Crystal record: PrNi10Ge2 (P4/nmm)

The starting structure is that of DyNi10Si2 (P4/nmm), with Dy replaced by Pr, and Si replaced by Ge.

Method
VASP relaxed the atoms and the lattice in PBE, with PBE PAW potentials (Ni_pv, Ge_d, Pr_3), a 520 eV cutoff, Gaussian smearing of 0.1 eV and 3×3×6 k-points along the computed cell's own vectors. The spins are collinear and spin–orbit coupling is left out, so no moment has an orbital part. An atom's moment is the part within a sphere round it, so the atoms' moments needn't add up to the cell's.

Computing times, on virtual CPUs of a shared server
Method | k-points | Work | Runs | Total CPU time
PBE (VASP) | 3×3×6 | 1 cell of 26 atoms, relaxed | 2 | 2.3 h
A total includes any relaxation, mostly from another method's geometry, and further runs for band edges, spin states, other properties or references, whose cells and meshes can differ.

The 4f electrons of Pr are frozen in the core, as in Pr³⁺, so no computed moment includes theirs. By Hund's rules the free ion has 3.2 μB, from spin and orbit together, and a crystal's field can lower that. The PBE formation energy is against the pure elements, each relaxed by the same method, and has no fitted corrections. In a test on known compounds, such values lay typically 0.05 eV per atom from measured enthalpies, and over 0.18 in one case of ten. It doesn't show whether the crystal is stable against other compounds.

Structure
The crystal is tetragonal (P4/nmm). Its 26-atom cell in JSON:
{"lattice_angstrom": [[8.3286, 0.0, 0.0], [0.0, 8.3286, 0.0], [0.0, 0.0, 4.7777]], "species": ["Ni", "Ni", "Ni", "Ni", "Ni", "Ni", "Ni", "Ni", "Ni", "Ni", "Ni", "Ni", "Ni", "Ni", "Ni", "Ni", "Ni", "Ni", "Ni", "Ni", "Ge", "Ge", "Ge", "Ge", "Pr", "Pr"], "fractional": [[0.75, 0.25, 0.0], [0.75, 0.75, 0.0], [0.25, 0.25, 0.0], [0.25, 0.75, 0.0], [0.3558, 0.5, 0.2274], [0.0, 0.1442, 0.2274], [0.0, 0.8558, 0.2274], [0.6442, 0.5, 0.2274], [0.1442, 0.0, 0.7726], [0.8558, 0.0, 0.7726], [0.5, 0.3558, 0.7726], [0.5, 0.6442, 0.7726], [0.7697, 0.5, 0.7354], [0.0, 0.7303, 0.7354], [0.0, 0.2697, 0.7354], [0.2303, 0.5, 0.7354], [0.7303, 0.0, 0.2646], [0.2697, 0.0, 0.2646], [0.5, 0.7697, 0.2646], [0.5, 0.2303, 0.2646], [0.75, 0.75, 0.5], [0.25, 0.75, 0.5], [0.75, 0.25, 0.5], [0.25, 0.25, 0.5], [0.0, 0.5, 0.218], [0.5, 0.0, 0.782]]}

Spin moments in μB, without the 4f electrons of Pr, in the same order of atoms:
PBE: 0.00 0.00 0.00 0.00 0.00 0.00 0.00 0.00 0.00 0.00 0.00 0.00 0.00 0.00 0.00 0.00 0.00 0.00 0.00 0.00 0.00 0.00 0.00 0.00 0.00 0.00

Results
Property | Method and value
Net spin moment of the 26-atom cell, without the 4f electrons of Pr | PBE gives 0.01 μB
Formation energy | PBE gives −0.276 eV/atom
Volume | PBE gives 12.75 Å³ per atom

In PBE the state given has no atom with a moment of 0.1 μB or more, and no gap or one of under 0.1 eV. Its spins started with sizes of 1.5 μB on Ni. The crystal was relaxed from a start with parallel spins. No antiparallel start was tried, and one might keep its moments. The relaxation kept the symmetry of the atoms and their starting spins. Any distortions of under 0.02 Å were then averaged out.